Relaxed structures: Mg3Pd

The outermost plane of Mg on both faces of a (11-20) film of Mg3Pd was replaced by Li, Cd or Au. The film has 40 atoms in its cell. They relaxed, at the in-plane lattice that an earlier step gave it.

A (11-20) film of Mg3Pd, about 12 Å thick, relaxed in PBEsol:
40
Lattice="8.3273 0 0 0 7.9931 0 0 0 22.2297" pbc="T T F"
Mg 6.246 3.77 6.373
Mg 2.082 4.223 6.373
Mg 0.594 1.35 6.471
Mg 3.569 1.35 6.471
Mg 4.758 6.644 6.471
Mg 7.733 6.644 6.471
Pd 6.246 1.144 6.712
Pd 2.082 6.849 6.712
Pd 2.082 2.746 8.663
Pd 6.246 5.248 8.663
Mg 4.81 2.652 8.805
Mg 7.681 2.652 8.805
Mg 0.647 5.341 8.805
Mg 3.517 5.341 8.805
Mg 2.082 0.082 8.904
Mg 6.246 7.911 8.904
Mg 0.607 1.348 11.115
Mg 3.557 1.348 11.115
Pd 6.246 1.358 11.115
Mg 2.082 3.959 11.115
Mg 6.246 4.035 11.115
Pd 2.082 6.635 11.115
Mg 4.771 6.645 11.115
Mg 7.721 6.645 11.115
Mg 2.082 0.082 13.326
Mg 6.246 7.911 13.326
Mg 4.81 2.652 13.425
Mg 7.681 2.652 13.425
Mg 0.647 5.341 13.425
Mg 3.517 5.341 13.425
Pd 2.082 2.746 13.567
Pd 6.246 5.248 13.567
Pd 6.246 1.144 15.518
Pd 2.082 6.849 15.518
Mg 0.594 1.35 15.759
Mg 3.569 1.35 15.759
Mg 4.758 6.644 15.759
Mg 7.733 6.644 15.759
Mg 6.246 3.77 15.857
Mg 2.082 4.223 15.857

A (11-20) film of Mg3Pd, about 12 Å thick, relaxed in r2SCAN:
40
Lattice="8.3273 0 0 0 7.9931 0 0 0 22.2297" pbc="T T F"
Mg 0.592 1.359 6.432
Mg 3.571 1.359 6.432
Mg 6.246 3.765 6.36
Mg 2.082 4.228 6.36
Mg 4.756 6.634 6.432
Mg 7.735 6.634 6.432
Pd 6.246 1.133 6.684
Pd 2.082 6.86 6.684
Pd 2.082 2.743 8.654
Pd 6.246 5.25 8.654
Mg 4.809 2.649 8.791
Mg 7.682 2.649 8.791
Mg 0.646 5.344 8.791
Mg 3.518 5.344 8.791
Mg 2.082 0.082 8.884
Mg 6.246 7.911 8.884
Mg 0.609 1.347 11.115
Mg 3.555 1.347 11.115
Pd 6.246 1.345 11.115
Mg 2.082 3.967 11.115
Mg 6.246 4.026 11.115
Pd 2.082 6.649 11.115
Mg 4.773 6.646 11.115
Mg 7.718 6.646 11.115
Mg 2.082 0.082 13.346
Mg 6.246 7.911 13.346
Mg 4.809 2.649 13.439
Mg 7.682 2.649 13.439
Mg 0.646 5.344 13.439
Mg 3.518 5.344 13.439
Pd 2.082 2.743 13.576
Pd 6.246 5.25 13.576
Pd 6.246 1.133 15.546
Pd 2.082 6.86 15.546
Mg 0.592 1.359 15.797
Mg 3.571 1.359 15.797
Mg 4.756 6.634 15.797
Mg 7.735 6.634 15.797
Mg 6.246 3.765 15.87
Mg 2.082 4.228 15.87

A (11-20) film of Mg3Pd, about 12 Å thick, with Li for the outermost Mg, relaxed in PBEsol:
40
Lattice="8.3273 0 0 0 7.9931 0 0 0 22.4836" pbc="T T F"
Li 6.246 3.914 6.635
Li 2.082 4.079 6.635
Li 0.612 1.22 6.689
Li 3.551 1.22 6.689
Li 4.776 6.773 6.689
Li 7.715 6.773 6.689
Pd 6.246 1.311 6.934
Pd 2.082 6.682 6.934
Mg 4.789 2.638 8.829
Mg 7.702 2.638 8.829
Mg 0.625 5.355 8.829
Mg 3.538 5.355 8.829
Mg 2.082 0.129 8.983
Pd 2.082 2.764 8.953
Pd 6.246 5.229 8.953
Mg 6.246 7.864 8.983
Pd 6.246 1.253 11.242
Mg 0.61 1.401 11.242
Mg 3.553 1.401 11.242
Mg 6.246 3.891 11.242
Mg 2.082 4.102 11.242
Mg 4.774 6.592 11.242
Mg 7.717 6.592 11.242
Pd 2.082 6.74 11.242
Mg 2.082 0.129 13.5
Pd 2.082 2.764 13.531
Pd 6.246 5.229 13.531
Mg 6.246 7.864 13.5
Mg 4.789 2.638 13.655
Mg 7.702 2.638 13.655
Mg 0.625 5.355 13.655
Mg 3.538 5.355 13.655
Pd 6.246 1.311 15.55
Pd 2.082 6.682 15.55
Li 0.612 1.22 15.795
Li 3.551 1.22 15.795
Li 6.246 3.914 15.849
Li 2.082 4.079 15.849
Li 4.776 6.773 15.795
Li 7.715 6.773 15.795

A (11-20) film of Mg3Pd, about 12 Å thick, with Li for the outermost Mg, relaxed in r2SCAN:
40
Lattice="8.3273 0 0 0 7.9931 0 0 0 22.4836" pbc="T T F"
Li 6.246 3.911 6.624
Li 2.082 4.082 6.624
Li 0.608 1.224 6.658
Li 3.556 1.224 6.658
Li 4.771 6.769 6.658
Li 7.72 6.769 6.658
Pd 6.246 1.303 6.917
Pd 2.082 6.69 6.917
Mg 4.788 2.635 8.821
Mg 7.703 2.635 8.821
Mg 0.624 5.358 8.821
Mg 3.54 5.358 8.821
Pd 2.082 2.763 8.943
Pd 6.246 5.23 8.943
Mg 2.082 0.128 8.972
Mg 6.246 7.865 8.972
Pd 6.246 1.253 11.242
Mg 0.611 1.397 11.242
Mg 3.552 1.397 11.242
Mg 6.246 3.892 11.242
Mg 2.082 4.101 11.242
Mg 4.775 6.596 11.242
Mg 7.716 6.596 11.242
Pd 2.082 6.741 11.242
Mg 2.082 0.128 13.511
Pd 2.082 2.763 13.54
Pd 6.246 5.23 13.54
Mg 6.246 7.865 13.511
Mg 4.788 2.635 13.662
Mg 7.703 2.635 13.662
Mg 0.624 5.358 13.662
Mg 3.54 5.358 13.662
Pd 6.246 1.303 15.567
Pd 2.082 6.69 15.567
Li 0.608 1.224 15.825
Li 3.556 1.224 15.825
Li 4.771 6.769 15.825
Li 7.72 6.769 15.825
Li 6.246 3.911 15.859
Li 2.082 4.082 15.859

A (11-20) film of Mg3Pd, about 12 Å thick, with Cd for the outermost Mg, relaxed in PBEsol:
40
Lattice="8.3273 0 0 0 7.9931 0 0 0 22.4836" pbc="T T F"
Cd 2.082 3.963 6.548
Cd 6.246 4.03 6.548
Cd 0.655 1.277 6.586
Cd 3.508 1.277 6.586
Cd 4.819 6.716 6.586
Cd 7.672 6.716 6.586
Pd 6.246 1.312 6.837
Pd 2.082 6.681 6.837
Mg 4.799 2.63 8.833
Mg 7.692 2.63 8.833
Mg 0.635 5.363 8.833
Mg 3.529 5.363 8.833
Mg 2.082 0.074 8.983
Pd 2.082 2.731 9.035
Pd 6.246 5.262 9.035
Mg 6.246 7.92 8.983
Pd 6.246 1.275 11.242
Mg 0.616 1.401 11.242
Mg 3.548 1.401 11.242
Mg 6.246 3.885 11.242
Mg 2.082 4.109 11.242
Mg 4.78 6.592 11.242
Mg 7.711 6.592 11.242
Pd 2.082 6.718 11.242
Pd 2.082 2.731 13.449
Pd 6.246 5.262 13.449
Mg 2.082 0.074 13.501
Mg 6.246 7.92 13.501
Mg 4.799 2.63 13.65
Mg 7.692 2.63 13.65
Mg 0.635 5.363 13.65
Mg 3.529 5.363 13.65
Pd 6.246 1.312 15.647
Pd 2.082 6.681 15.647
Cd 0.655 1.277 15.897
Cd 3.508 1.277 15.897
Cd 2.082 3.963 15.935
Cd 6.246 4.03 15.935
Cd 4.819 6.716 15.897
Cd 7.672 6.716 15.897

A (11-20) film of Mg3Pd, about 12 Å thick, with Cd for the outermost Mg, relaxed in r2SCAN:
40
Lattice="8.3273 0 0 0 7.9931 0 0 0 22.4836" pbc="T T F"
Cd 0.65 1.29 6.507
Cd 3.513 1.29 6.507
Cd 2.082 3.963 6.505
Cd 6.246 4.03 6.505
Cd 4.814 6.703 6.507
Cd 7.677 6.703 6.507
Pd 6.246 1.304 6.811
Pd 2.082 6.689 6.811
Mg 4.797 2.62 8.816
Mg 7.694 2.62 8.816
Mg 0.634 5.373 8.816
Mg 3.53 5.373 8.816
Mg 2.082 0.091 8.962
Pd 2.082 2.751 9.037
Pd 6.246 5.242 9.037
Mg 6.246 7.902 8.962
Pd 6.246 1.253 11.242
Mg 0.618 1.404 11.242
Mg 3.546 1.404 11.242
Mg 6.246 3.865 11.242
Mg 2.082 4.128 11.242
Mg 4.782 6.589 11.242
Mg 7.709 6.589 11.242
Pd 2.082 6.74 11.242
Pd 2.082 2.751 13.447
Pd 6.246 5.242 13.447
Mg 2.082 0.091 13.522
Mg 6.246 7.902 13.522
Mg 4.797 2.62 13.668
Mg 7.694 2.62 13.668
Mg 0.634 5.373 13.668
Mg 3.53 5.373 13.668
Pd 6.246 1.304 15.673
Pd 2.082 6.689 15.673
Cd 0.65 1.29 15.977
Cd 3.513 1.29 15.977
Cd 2.082 3.963 15.979
Cd 6.246 4.03 15.979
Cd 4.814 6.703 15.977
Cd 7.677 6.703 15.977

A (11-20) film of Mg3Pd, about 12 Å thick, with Au for the outermost Mg, relaxed in PBEsol:
40
Lattice="8.3273 0 0 0 7.9931 0 0 0 22.4836" pbc="T T F"
Pd 6.246 1.398 6.796
Au 2.082 3.832 6.829
Au 6.246 4.161 6.829
Pd 2.082 6.595 6.796
Au 0.713 1.18 6.864
Au 3.451 1.18 6.864
Au 4.877 6.814 6.864
Au 7.614 6.814 6.864
Mg 4.772 2.657 8.645
Mg 7.719 2.657 8.645
Mg 0.609 5.336 8.645
Mg 3.555 5.336 8.645
Mg 2.082 0.035 8.921
Mg 6.246 7.958 8.921
Pd 2.082 2.648 9.184
Pd 6.246 5.345 9.184
Pd 6.246 1.199 11.242
Mg 0.608 1.442 11.242
Mg 3.555 1.442 11.242
Mg 6.246 3.795 11.242
Mg 2.082 4.198 11.242
Mg 4.772 6.551 11.242
Mg 7.719 6.551 11.242
Pd 2.082 6.794 11.242
Pd 2.082 2.648 13.3
Pd 6.246 5.345 13.3
Mg 2.082 0.035 13.563
Mg 6.246 7.958 13.563
Mg 4.772 2.657 13.838
Mg 7.719 2.657 13.838
Mg 0.609 5.336 13.838
Mg 3.555 5.336 13.838
Au 0.713 1.18 15.62
Au 3.451 1.18 15.62
Au 4.877 6.814 15.62
Au 7.614 6.814 15.62
Pd 6.246 1.398 15.688
Au 2.082 3.832 15.655
Au 6.246 4.161 15.655
Pd 2.082 6.595 15.688

A (11-20) film of Mg3Pd, about 12 Å thick, with Au for the outermost Mg, relaxed in r2SCAN:
40
Lattice="8.3273 0 0 0 7.9931 0 0 0 22.4836" pbc="T T F"
Au 0.707 1.196 6.817
Au 3.456 1.196 6.817
Pd 6.246 1.39 6.772
Au 2.082 3.845 6.798
Au 6.246 4.148 6.798
Pd 2.082 6.603 6.772
Au 4.871 6.797 6.817
Au 7.62 6.797 6.817
Mg 4.774 2.646 8.633
Mg 7.717 2.646 8.633
Mg 0.611 5.348 8.633
Mg 3.553 5.348 8.633
Mg 2.082 0.064 8.894
Mg 6.246 7.929 8.894
Pd 2.082 2.681 9.187
Pd 6.246 5.312 9.187
Pd 6.246 1.168 11.242
Mg 0.611 1.448 11.242
Mg 3.553 1.448 11.242
Mg 6.246 3.768 11.242
Mg 2.082 4.225 11.242
Mg 4.774 6.545 11.242
Mg 7.717 6.545 11.242
Pd 2.082 6.825 11.242
Pd 2.082 2.681 13.297
Pd 6.246 5.312 13.297
Mg 2.082 0.064 13.59
Mg 6.246 7.929 13.59
Mg 4.774 2.646 13.85
Mg 7.717 2.646 13.85
Mg 0.611 5.348 13.85
Mg 3.553 5.348 13.85
Au 0.707 1.196 15.667
Au 3.456 1.196 15.667
Pd 6.246 1.39 15.712
Au 2.082 3.845 15.685
Au 6.246 4.148 15.685
Pd 2.082 6.603 15.712
Au 4.871 6.797 15.667
Au 7.62 6.797 15.667
